SnGe3C10 (R3m)

This crystal was built from SnGe3Si10 (R3m; itself made from Si by substitution) by replacing Si by C.

Structure relaxed by r2SCAN in the program VASP. Relaxed separately: the machine-learned potential PET-MAD-S 1.6.

Computing times, on virtual CPUs of a shared Intel Xeon server
Method | k-points | One run
r2SCAN (VASP) | 11×11×11 | 3.7 min on 8 CPUs
HSE06 (VASP) | 10×10×10 | 13 h on 16 CPUs
PET-MAD-S 1.6 | n/a | under 1 s on 1 CPU
One run is the wall time to compute the 14-atom cell from scratch, at fixed geometry with those k-points, plus any analysis of its bands, orbitals and charges, which differs between methods. HSE06 (VASP) takes its exact exchange from every second k-point along each axis.

An atom moved by 1.3 Å as the cell relaxed, so its bonds may not be those that it was built with. A machine-learned potential finds that this structure, once disturbed, distorts and gains at least 5 meV per atom. The formation energy's elemental references include diamond-cubic C. The density of states is a broadened average over interpolated bands, and can be 20% or more from the value at the Fermi level itself.

data_SnGe3C10
_symmetry_space_group_name_H-M 'R3m'
_symmetry_Int_Tables_number 160
_cell_length_a 2.82
_cell_length_b 2.82
_cell_length_c 59.405
_cell_angle_alpha 90
_cell_angle_beta 90
_cell_angle_gamma 120
loop_
_atom_site_label
_atom_site_fract_x
_atom_site_fract_y
_atom_site_fract_z
C1 0 0 0.0317
C2 0 0 0.7325
C3 0 0 0.0572
C4 0 0 0.4468
C5 0 0 0.9157
C6 0 0 0.2407
C7 0 0 0.6168
C8 0 0 0.9415
C9 0 0 0.3177
C10 0 0 0.6425
Ge1 0 0 0.3509
Ge2 0 0 0.766
Ge3 0 0 0.206
Sn1 0 0 0.4839

At 0 K, PET-MAD-S 1.6 finds it unstable against strain. In r2SCAN it is unstable against its elements.

Formation energy (eV/atom): r2SCAN gives 0.814, PET-MAD-S 1.6 gives 0.833
Volume per atom (Å³): r2SCAN gives 9.74, PET-MAD-S 1.6 gives 9.67
Density of states within 0.4 eV of E_F (states/eV per atom): r2SCAN gives 0.09

It has no band gap in r2SCAN, and the states at the Fermi level are mainly C p, Sn p and Ge p. It has none in HSE06 either.